Relaxed structures: In6PAs5

In In6PAs5, a fraction x of the In atoms was replaced by Al. Every composition used one cell of 12 atoms with 6 of these sites, and the atoms and the lattice relaxed.

AlIn5PAs5 (Pm), relaxed in PBEsol (VASP):
{"group": "Pm", "cell": {"a": 7.326, "b": 4.228, "c": 10.372, "beta": 90.09}, "sites": [["Al", "1a", 0.34, 0, 0.9214], ["As", "1a", 0.015, 0, 0.9967], ["As", "1a", 0.3371, 0, 0.6838], ["As", "1a", 0.6629, 0, 0.326], ["As", "1b", 0.1702, 0.5, 0.3393], ["As", "1b", 0.8313, 0.5, 0.666], ["In", "1a", 0.0028, 0, 0.2503], ["In", "1a", 0.6626, 0, 0.5795], ["In", "1b", 0.1713, 0.5, 0.5925], ["In", "1b", 0.4956, 0.5, 0.2364], ["In", "1b", 0.8262, 0.5, 0.919], ["P", "1b", 0.4849, 0.5, 0.9893]]}

Al4In2PAs5 (Pm), relaxed in PBEsol (VASP):
{"group": "Pm", "cell": {"a": 7.071, "b": 4.092, "c": 9.992, "beta": 90.04}, "sites": [["Al", "1a", 0.6655, 0, 0.4179], ["Al", "1b", 0.1667, 0.5, 0.4146], ["Al", "1b", 0.5043, 0.5, 0.7511], ["Al", "1b", 0.8241, 0.5, 0.087], ["As", "1a", 0.3344, 0, 0.3402], ["As", "1a", 0.6516, 0, 0.6629], ["As", "1a", 0.9852, 0, 0.0111], ["As", "1b", 0.1824, 0.5, 0.6605], ["As", "1b", 0.8301, 0.5, 0.3362], ["In", "1a", 0.3426, 0, 0.0785], ["In", "1a", 0.9971, 0, 0.7503], ["P", "1b", 0.516, 0.5, 0.9896]]}

Al5InPAs5 (Pm), relaxed in PBEsol (VASP):
{"group": "Pm", "cell": {"a": 6.986, "b": 4.039, "c": 9.903, "beta": 90.06}, "sites": [["Al", "1a", 0.0006, 0, 0.2496], ["Al", "1a", 0.3377, 0, 0.9147], ["Al", "1a", 0.6683, 0, 0.5881], ["Al", "1b", 0.1653, 0.5, 0.5852], ["Al", "1b", 0.829, 0.5, 0.9192], ["As", "1a", 0.0011, 0, 0.0007], ["As", "1a", 0.3329, 0, 0.6657], ["As", "1a", 0.6799, 0, 0.3413], ["As", "1b", 0.1533, 0.5, 0.3372], ["As", "1b", 0.834, 0.5, 0.6708], ["In", "1b", 0.4989, 0.5, 0.2423], ["P", "1b", 0.4989, 0.5, 0.9853]]}
